Relaxed structures: ZrTiSiGe

In ZrTiSiGe, every Ti atom was replaced by Nb, Mo, Hf or Ta. Each began in the structure of ZrTiSiGe, and the atoms and the lattice relaxed within its symmetry.

ZrTiSiGe (Pmmm), unstable to distortion according to a learned potential, relaxed in PBEsol (Quantum ESPRESSO):
{"group": "Pmmm", "cell": {"a": 3.783, "b": 4.619, "c": 7.552}, "sites": [["Ge", "2t", 0.5, 0.5, 0.2644], ["Si", "2q", 0, 0, 0.265], ["Ti", "1d", 0.5, 0, 0.5], ["Ti", "1g", 0, 0.5, 0.5], ["Zr", "1b", 0.5, 0, 0], ["Zr", "1e", 0, 0.5, 0]]}

ZrHfSiGe (Pmm2), unstable to distortion according to a learned potential, relaxed in PBEsol (Quantum ESPRESSO):
{"group": "Pmm2", "cell": {"a": 3.904, "b": 7.548, "c": 4.87}, "sites": [["Ge", "2h", 0.5, 0.2516, 0.0499], ["Hf", "1b", 0, 0.5, 0.0879], ["Hf", "1d", 0.5, 0.5, 0.5856], ["Si", "2g", 0, 0.252, 0.5497], ["Zr", "1a", 0, 0, 0.0156], ["Zr", "1c", 0.5, 0, 0.5176]]}

ZrTaSiGe (Pmm2), unstable to distortion according to a learned potential, relaxed in PBEsol (Quantum ESPRESSO):
{"group": "Pmm2", "cell": {"a": 3.712, "b": 7.644, "c": 4.778}, "sites": [["Ge", "2h", 0.5, 0.2571, 0.0345], ["Si", "2g", 0, 0.2595, 0.5318], ["Ta", "1b", 0, 0.5, 0.0831], ["Ta", "1d", 0.5, 0.5, 0.5794], ["Zr", "1a", 0, 0, 0.056], ["Zr", "1c", 0.5, 0, 0.5549]]}

ZrMoSiGe (Pmm2), held on the lattice of ZrTiSiGe, relaxed in PBEsol (Quantum ESPRESSO):
{"group": "Pmm2", "cell": {"a": 3.783, "b": 7.551, "c": 4.619}, "sites": [["Ge", "2h", 0.5, 0.2685, 0.0161], ["Mo", "1b", 0, 0.5, 0.1174], ["Mo", "1d", 0.5, 0.5, 0.5756], ["Si", "2g", 0, 0.2692, 0.5279], ["Zr", "1a", 0, 0, 0.0641], ["Zr", "1c", 0.5, 0, 0.5608]]}
